Crystal record: BaCaNi4Ge2 (P-6m2)

The starting structure is a calculated one from the Open Quantum Materials Database.

Method
We optimised the atoms and lattice with plane-wave r2SCAN in our DFT code, keeping the symmetry. We then ran the hybrid HSE06 (our DFT code) on the result. For comparison we relaxed it with PBEsol (our DFT code) and the machine-learned potential PET-OMat-S.

Computing times, on virtual CPUs of a shared AMD EPYC server
Method | k-points | One run
r2SCAN (our DFT code) | 11×11×4 | 1.7 min on 1 CPU
r2SCAN (VASP) | 11×11×4 | not given
PBEsol (our DFT code) | 11×11×4 | 66 s on 1 CPU
r2SCAN+rVV10 (our DFT code) | 11×11×4 | 2.3 min on 4 CPUs
HSE06 (our DFT code) | 10×10×4 | 87 s on 8 CPUs
HSE12s (our DFT code) | 10×10×4 | 1.7 min on 8 CPUs
PET-OMat-S | n/a | under 1 s on 1 CPU
One run is the wall time to compute the 8-atom cell from scratch, at fixed geometry with those k-points, plus any analysis of its bands, orbitals and charges, which differs between methods.

The properties listed below are for a state with no moment on Ni. HSE06 tends to make a metal's bands too wide and its moments too large, so a GGA is often nearer to measurement. The density of states is a broadened average over interpolated bands, and can be 20% or more from the value at the Fermi level itself.

Structure
{"space_group": "P-6m2 (No. 187)", "abc_angstrom": [4.093, 4.093, 10.45], "angles": [90, 90, 120], "sites": [["Ca", "1b", 0, 0, 0.5], ["Ni", "2i", 0.6667, 0.3333, 0.299], ["Ni", "2g", 0, 0, 0.2335], ["Ge", "2h", 0.3333, 0.6667, 0.2676], ["Ba", "1e", 0.6667, 0.3333, 0]]}

Properties
Formation energy (eV/atom): r2SCAN gives −0.405, PBEsol gives −0.426, PET-OMat-S gives −0.396
Volume per atom (Å³): r2SCAN gives 18.95, PBEsol gives 18.52, PET-OMat-S gives 19.27
Bulk modulus (GPa): PBEsol gives 78, PET-OMat-S gives 68
Density of states at E_F (states/eV per atom): r2SCAN gives 0.64, HSE06 gives 0.50, PBEsol gives 0.67
Shear modulus (GPa): PBEsol gives 33, PET-OMat-S gives 31
Debye temperature from elasticity (K): PBEsol gives 291, PET-OMat-S gives 282
Highest phonon at Γ (cm⁻¹): PBEsol gives 272, PET-OMat-S gives 253

It has no band gap in r2SCAN. It has none in HSE06 or HSE12s either.

Stability
At 0 K, PBEsol finds no imaginary vibration at the zone centre.